Relaxed structures: SrPbGeSe4

Shear strain was applied to SrPbGeSe4 between [100] and [010]. The strain is the decrease of the right angle between them, in hundredths of a radian. Indices refer to the conventional cell of the ordered crystal (Ama2). Only the atoms relaxed in the strained cells.

SrPbGeSe4 (Ama2), relaxed in LDA (GPAW):
{"group": "Ama2", "cell": {"a": 10.128, "b": 10.091, "c": 7.285}, "sites": [["Ge", "4b", 0.25, 0.2841, 0.9684], ["Pb", "4b", 0.25, 0.1995, 0.4333], ["Se", "4b", 0.25, 0.0814, 0.8058], ["Se", "4b", 0.25, 0.4515, 0.7409], ["Se", "8c", 0.0557, 0.2895, 0.1483], ["Sr", "4a", 0, 0, 0.9951]]}

SrPbGeSe4 (Ama2), relaxed in r2SCAN+rVV10 (VASP):
{"group": "Ama2", "cell": {"a": 10.344, "b": 10.345, "c": 7.42}, "sites": [["Ge", "4b", 0.25, 0.2816, 0.9675], ["Pb", "4b", 0.25, 0.1943, 0.4313], ["Se", "4b", 0.25, 0.0834, 0.8076], ["Se", "4b", 0.25, 0.4474, 0.7465], ["Se", "8c", 0.0605, 0.2864, 0.1465], ["Sr", "4a", 0, 0, 0.9942]]}

SrPbGeSe4 (Ama2), +1.2% shear strain between [100] and [010], relaxed in r2SCAN (VASP):
{"group": "C2", "cell": {"a": 10.47, "b": 7.462, "c": 10.478, "beta": 90.69}, "sites": [["Ge", "4c", 0.2208, 0.5327, 0.2489], ["Pb", "4c", 0.1882, 0.5728, 0.7539], ["Se", "4c", 0.0573, 0.7539, 0.2489], ["Se", "4c", 0.083, 0.1896, 0.7489], ["Se", "4c", 0.216, 0.3547, 0.0615], ["Se", "4c", 0.2186, 0.3495, 0.4335], ["Sr", "2a", 0, 0.01, 0], ["Sr", "2b", 0, 0.0036, 0.5]]}

SrPbGeSe4 (Ama2), +1.2% shear strain between [100] and [010], relaxed in PBEsol (VASP):
{"group": "C2", "cell": {"a": 10.271, "b": 7.347, "c": 10.309, "beta": 90.69}, "sites": [["Ge", "4c", 0.2181, 0.5322, 0.249], ["Pb", "4c", 0.1951, 0.5691, 0.752], ["Se", "4c", 0.0534, 0.7604, 0.2492], ["Se", "4c", 0.0807, 0.1917, 0.7494], ["Se", "4c", 0.212, 0.3524, 0.057], ["Se", "4c", 0.2145, 0.3495, 0.4395], ["Sr", "2a", 0, 0.0068, 0], ["Sr", "2b", 0, 0.0025, 0.5]]}

SrPbGeSe4 (Ama2), +1.2% shear strain between [100] and [010], relaxed in LDA (GPAW):
{"group": "C2", "cell": {"a": 10.091, "b": 7.285, "c": 10.128, "beta": 90.69}, "sites": [["Ge", "4c", 0.2159, 0.5316, 0.2492], ["Pb", "4c", 0.1995, 0.5667, 0.7513], ["Se", "4c", 0.0485, 0.759, 0.2493], ["Se", "4c", 0.0814, 0.1942, 0.7495], ["Se", "4c", 0.2095, 0.3529, 0.0544], ["Se", "4c", 0.2115, 0.3506, 0.4429], ["Sr", "2a", 0, 0.0068, 0], ["Sr", "2b", 0, 0.003, 0.5]]}

SrPbGeSe4 (Ama2), +2.4% shear strain between [100] and [010], relaxed in r2SCAN (VASP):
{"group": "C2", "cell": {"a": 10.471, "b": 7.462, "c": 10.478, "beta": 91.38}, "sites": [["Ge", "4c", 0.2211, 0.5329, 0.2473], ["Pb", "4c", 0.1876, 0.5724, 0.7599], ["Se", "4c", 0.0576, 0.7541, 0.2475], ["Se", "4c", 0.0826, 0.1897, 0.7475], ["Se", "4c", 0.2147, 0.3584, 0.0581], ["Se", "4c", 0.22, 0.3458, 0.4297], ["Sr", "2a", 0, 0.0141, 0], ["Sr", "2b", 0, 0.9991, 0.5]]}

SrPbGeSe4 (Ama2), +2.4% shear strain between [100] and [010], relaxed in PBEsol (VASP):
{"group": "C2", "cell": {"a": 10.272, "b": 7.347, "c": 10.309, "beta": 91.38}, "sites": [["Ge", "4c", 0.2185, 0.5324, 0.2471], ["Pb", "4c", 0.1943, 0.5689, 0.7588], ["Se", "4c", 0.0539, 0.7607, 0.2475], ["Se", "4c", 0.0802, 0.1918, 0.7476], ["Se", "4c", 0.2109, 0.3564, 0.0531], ["Se", "4c", 0.2159, 0.3453, 0.4351], ["Sr", "2a", 0, 0.0112, 0], ["Sr", "2b", 0, 0.9975, 0.5]]}

SrPbGeSe4 (Ama2), +2.4% shear strain between [100] and [010], relaxed in LDA (GPAW):
{"group": "C2", "cell": {"a": 10.092, "b": 7.285, "c": 10.128, "beta": 91.38}, "sites": [["Ge", "4c", 0.216, 0.5317, 0.2482], ["Pb", "4c", 0.1992, 0.5667, 0.754], ["Se", "4c", 0.0487, 0.7592, 0.2483], ["Se", "4c", 0.0812, 0.1942, 0.7485], ["Se", "4c", 0.2086, 0.3546, 0.0525], ["Se", "4c", 0.2125, 0.3488, 0.4409], ["Sr", "2a", 0, 0.0092, 0], ["Sr", "2b", 0, 0.0003, 0.5]]}

SrPbGeSe4 (Ama2), +3.6% shear strain between [100] and [010], relaxed in r2SCAN (VASP):
{"group": "C2", "cell": {"a": 10.472, "b": 7.462, "c": 10.479, "beta": 92.06}, "sites": [["Ge", "4c", 0.2213, 0.5331, 0.2461], ["Pb", "4c", 0.187, 0.5721, 0.7625], ["Se", "4c", 0.0579, 0.7543, 0.2464], ["Se", "4c", 0.0823, 0.1898, 0.7467], ["Se", "4c", 0.2137, 0.36, 0.0562], ["Se", "4c", 0.2211, 0.3443, 0.4276], ["Sr", "2a", 0, 0.0163, 0], ["Sr", "2b", 0, 0.9963, 0.5]]}

SrPbGeSe4 (Ama2), +3.6% shear strain between [100] and [010], relaxed in PBEsol (VASP):
{"group": "C2", "cell": {"a": 10.273, "b": 7.347, "c": 10.31, "beta": 92.06}, "sites": [["Ge", "4c", 0.2187, 0.5325, 0.2462], ["Pb", "4c", 0.1938, 0.5689, 0.7607], ["Se", "4c", 0.0541, 0.7609, 0.2467], ["Se", "4c", 0.08, 0.1919, 0.7468], ["Se", "4c", 0.21, 0.3577, 0.0517], ["Se", "4c", 0.2169, 0.344, 0.4334], ["Sr", "2a", 0, 0.0133, 0], ["Sr", "2b", 0, 0.9949, 0.5]]}

SrPbGeSe4 (Ama2), +3.6% shear strain between [100] and [010], relaxed in LDA (GPAW):
{"group": "C2", "cell": {"a": 10.093, "b": 7.285, "c": 10.129, "beta": 92.06}, "sites": [["Ge", "4c", 0.2161, 0.5318, 0.2474], ["Pb", "4c", 0.199, 0.5667, 0.7554], ["Se", "4c", 0.0488, 0.7592, 0.2474], ["Se", "4c", 0.081, 0.1943, 0.7478], ["Se", "4c", 0.2076, 0.3557, 0.0512], ["Se", "4c", 0.2134, 0.3477, 0.4395], ["Sr", "2a", 0, 0.0113, 0], ["Sr", "2b", 0, 0.9979, 0.5]]}

SrPbGeSe4 (Ama2), +3.6% shear strain between [100] and [010], relaxed in r2SCAN+rVV10 (VASP):
{"group": "C2", "cell": {"a": 10.349, "b": 7.421, "c": 10.343, "beta": 92.06}, "sites": [["Ge", "4c", 0.2187, 0.5327, 0.2473], ["Pb", "4c", 0.1935, 0.5686, 0.7573], ["Se", "4c", 0.053, 0.7538, 0.2469], ["Se", "4c", 0.083, 0.1924, 0.7475], ["Se", "4c", 0.2106, 0.3585, 0.0552], ["Se", "4c", 0.2168, 0.3485, 0.434], ["Sr", "2a", 0, 0.0132, 0], ["Sr", "2b", 0, 0.9977, 0.5]]}
